Relaxed structures: HfRu2In

In HfRu2In, every Hf atom was replaced by Ti, Zr or Nb. Each began in the structure of HfRu2In, and the atoms and the lattice relaxed within its symmetry.

HfRu2In (Fm-3m), relaxed in PBEsol (our DFT code):
{"group": "Fm-3m", "cell": {"a": 6.386}, "sites": [["Hf", "4a", 0, 0, 0], ["In", "4b", 0, 0, 0.5], ["Ru", "8c", 0.25, 0.25, 0.25]]}

HfRu2In (Fm-3m), relaxed in LDA (VASP):
{"group": "Fm-3m", "cell": {"a": 6.336}, "sites": [["Hf", "4a", 0, 0, 0], ["In", "4b", 0, 0, 0.5], ["Ru", "8c", 0.25, 0.25, 0.25]]}

HfRu2In (Fm-3m), relaxed in TM (VASP):
{"group": "Fm-3m", "cell": {"a": 6.401}, "sites": [["Hf", "4a", 0, 0, 0], ["In", "4b", 0, 0, 0.5], ["Ru", "8c", 0.25, 0.25, 0.25]]}

HfRu2In (Fm-3m), relaxed in rev-vdW-DF2 (CP2K):
{"group": "Fm-3m", "cell": {"a": 6.449}, "sites": [["Hf", "4a", 0, 0, 0], ["In", "4b", 0, 0, 0.5], ["Ru", "8c", 0.25, 0.25, 0.25]]}

TiRu2In (Fm-3m), relaxed in PBEsol (our DFT code):
{"group": "Fm-3m", "cell": {"a": 6.235}, "sites": [["In", "4b", 0, 0, 0.5], ["Ru", "8c", 0.25, 0.25, 0.25], ["Ti", "4a", 0, 0, 0]]}

TiRu2In (Fm-3m), relaxed in LDA (VASP):
{"group": "Fm-3m", "cell": {"a": 6.193}, "sites": [["In", "4b", 0, 0, 0.5], ["Ru", "8c", 0.25, 0.25, 0.25], ["Ti", "4a", 0, 0, 0]]}

TiRu2In (Fm-3m), relaxed in TM (VASP):
{"group": "Fm-3m", "cell": {"a": 6.263}, "sites": [["In", "4b", 0, 0, 0.5], ["Ru", "8c", 0.25, 0.25, 0.25], ["Ti", "4a", 0, 0, 0]]}

TiRu2In (Fm-3m), relaxed in rev-vdW-DF2 (CP2K):
{"group": "Fm-3m", "cell": {"a": 6.303}, "sites": [["In", "4b", 0, 0, 0.5], ["Ru", "8c", 0.25, 0.25, 0.25], ["Ti", "4a", 0, 0, 0]]}

ZrRu2In (Fm-3m), relaxed in PBEsol (our DFT code):
{"group": "Fm-3m", "cell": {"a": 6.406}, "sites": [["In", "4b", 0, 0, 0.5], ["Ru", "8c", 0.25, 0.25, 0.25], ["Zr", "4a", 0, 0, 0]]}

ZrRu2In (Fm-3m), relaxed in LDA (VASP):
{"group": "Fm-3m", "cell": {"a": 6.366}, "sites": [["In", "4b", 0, 0, 0.5], ["Ru", "8c", 0.25, 0.25, 0.25], ["Zr", "4a", 0, 0, 0]]}

ZrRu2In (Fm-3m), relaxed in TM (VASP):
{"group": "Fm-3m", "cell": {"a": 6.435}, "sites": [["In", "4b", 0, 0, 0.5], ["Ru", "8c", 0.25, 0.25, 0.25], ["Zr", "4a", 0, 0, 0]]}

ZrRu2In (Fm-3m), relaxed in rev-vdW-DF2 (CP2K):
{"group": "Fm-3m", "cell": {"a": 6.485}, "sites": [["In", "4b", 0, 0, 0.5], ["Ru", "8c", 0.25, 0.25, 0.25], ["Zr", "4a", 0, 0, 0]]}

NbRu2In (Fm-3m), relaxed in LDA (VASP):
{"group": "Fm-3m", "cell": {"a": 6.279}, "sites": [["In", "4b", 0, 0, 0.5], ["Nb", "4a", 0, 0, 0], ["Ru", "8c", 0.25, 0.25, 0.25]]}

NbRu2In (Fm-3m), relaxed in TM (VASP):
{"group": "Fm-3m", "cell": {"a": 6.329}, "sites": [["In", "4b", 0, 0, 0.5], ["Nb", "4a", 0, 0, 0], ["Ru", "8c", 0.25, 0.25, 0.25]]}

NbRu2In (Fm-3m), relaxed in rev-vdW-DF2 (CP2K):
{"group": "Fm-3m", "cell": {"a": 6.377}, "sites": [["In", "4b", 0, 0, 0.5], ["Nb", "4a", 0, 0, 0], ["Ru", "8c", 0.25, 0.25, 0.25]]}

NbRu2In (Fm-3m), held on the lattice of HfRu2In, relaxed in r2SCAN (our DFT code):
{"group": "Fm-3m", "cell": {"a": 6.422}, "sites": [["In", "4b", 0, 0, 0.5], ["Nb", "4a", 0, 0, 0], ["Ru", "8c", 0.25, 0.25, 0.25]]}

NbRu2In (Fm-3m), held on the lattice of HfRu2In, relaxed in PBEsol (our DFT code):
{"group": "Fm-3m", "cell": {"a": 6.386}, "sites": [["In", "4b", 0, 0, 0.5], ["Nb", "4a", 0, 0, 0], ["Ru", "8c", 0.25, 0.25, 0.25]]}

NbRu2In (Fm-3m), held on the lattice of HfRu2In, relaxed in LDA (VASP):
{"group": "Fm-3m", "cell": {"a": 6.337}, "sites": [["In", "4b", 0, 0, 0.5], ["Nb", "4a", 0, 0, 0], ["Ru", "8c", 0.25, 0.25, 0.25]]}

NbRu2In (Fm-3m), held on the lattice of HfRu2In, relaxed in TM (VASP):
{"group": "Fm-3m", "cell": {"a": 6.401}, "sites": [["In", "4b", 0, 0, 0.5], ["Nb", "4a", 0, 0, 0], ["Ru", "8c", 0.25, 0.25, 0.25]]}

NbRu2In (Fm-3m), held on the lattice of HfRu2In, relaxed in rev-vdW-DF2 (CP2K):
{"group": "Fm-3m", "cell": {"a": 6.449}, "sites": [["In", "4b", 0, 0, 0.5], ["Nb", "4a", 0, 0, 0], ["Ru", "8c", 0.25, 0.25, 0.25]]}
